Computed properties of Ni2Ag3Al3 (P4mm)

This crystal was modelled from Ni2Cu3Al3 (P4mm; itself made from Cu by substitution) by replacing Cu by Ag.

How was it computed?
We optimised the atoms and lattice with plane-wave PBEsol, keeping the symmetry. For comparison we relaxed it with the machine-learned potential MACE-MPA-0 and r2SCAN.

Computing times, on virtual CPUs of a shared Intel Xeon (Granite Rapids) server
Method | k-points | One run
PBEsol | 12×12×4 | 1.8 min on 2 CPUs
r2SCAN | 12×12×4 | 78 s on 2 CPUs
MACE-MPA-0 | n/a | under 1 s on 1 CPU
One run is the wall time to compute the 8-atom cell from scratch, at fixed geometry with those k-points, plus any analysis of its bands, orbitals and charges, which differs between methods.

A machine-learned potential finds that this structure, once disturbed, distorts and gains at least 19 meV per atom. The density of states is a broadened average over interpolated bands, and can be 20% or more from the value at the Fermi level itself. The properties listed below are for a state with no moment on Ni.

Where are the atoms?
The crystal is tetragonal (P4mm). Its primitive cell in extended XYZ format, in Å:
8
Lattice="3.2155 0 0 0 3.2155 0 0 0 11.0897" pbc="T T T"
Al 0 0 0.029
Al 0 0 5.512
Al 1.608 1.608 7.11
Ni 0 0 2.816
Ni 0 0 8.022
Ag 1.608 1.608 1.447
Ag 1.608 1.608 4.215
Ag 1.608 1.608 9.663

What is known of its stability?
At 0 K, MACE-MPA-0 finds almost no stiffness against one strain.

What does the calculation predict?
Property | Method and value
Formation energy (eV/atom) | PBEsol gives −0.107, MACE-MPA-0 gives −0.084, r2SCAN gives −0.046
Volume per atom (Å³) | PBEsol gives 14.33, MACE-MPA-0 gives 15.00, r2SCAN gives 14.50
Density of states at E_F (states/eV per atom) | PBEsol gives 0.37, r2SCAN gives 0.36

It has no band gap in PBEsol, and the states at the Fermi level are mainly Ni d and Al p. The force field EAM has no result, as it relaxes the parent to another structure.